Relaxed structures: RuFeNiAl

A uniaxial stress strained RuFeNiAl along [111]. Positive strain is tensile. The atoms and the rest of the lattice relaxed, so that the only stress is the imposed one.

RuFeNiAl (F-43m), -1.6% uniaxial strain along [111], spin-polarized, relaxed in PBE (VASP):
{"group": "R3m", "cell": {"a": 4.174, "c": 10.023}, "sites": [["Al", "3a", 0, 0, 0.4992], ["Fe", "3a", 0, 0, 0.0007], ["Ni", "3a", 0, 0, 0.25], ["Ru", "3a", 0, 0, 0.7501]]}

RuFeNiAl (F-43m), -0.8% uniaxial strain along [111], spin-polarized, relaxed in PBE (VASP):
{"group": "R3m", "cell": {"a": 4.166, "c": 10.104}, "sites": [["Al", "3a", 0, 0, 0.4996], ["Fe", "3a", 0, 0, 0.0004], ["Ni", "3a", 0, 0, 0.25], ["Ru", "3a", 0, 0, 0.75]]}

RuFeNiAl (F-43m), +0.8% uniaxial strain along [111], spin-polarized, relaxed in PBE (VASP):
{"group": "R3m", "cell": {"a": 4.151, "c": 10.267}, "sites": [["Al", "3a", 0, 0, 0.4996], ["Fe", "3a", 0, 0, 0.0004], ["Ni", "3a", 0, 0, 0.75], ["Ru", "3a", 0, 0, 0.25]]}

RuFeNiAl (F-43m), +1.6% uniaxial strain along [111], spin-polarized, relaxed in PBE (VASP):
{"group": "R3m", "cell": {"a": 4.143, "c": 10.349}, "sites": [["Al", "3a", 0, 0, 0.4991], ["Fe", "3a", 0, 0, 0.0007], ["Ni", "3a", 0, 0, 0.75], ["Ru", "3a", 0, 0, 0.2501]]}

RuFeNiAl (F-43m), +1.6% uniaxial strain along [111], other dimensions held, spin-polarized, relaxed in PBE (VASP):
{"group": "R3m", "cell": {"a": 4.158, "c": 10.349}, "sites": [["Al", "3a", 0, 0, 0.5007], ["Fe", "3a", 0, 0, 0.9994], ["Ni", "3a", 0, 0, 0.25], ["Ru", "3a", 0, 0, 0.7499]]}
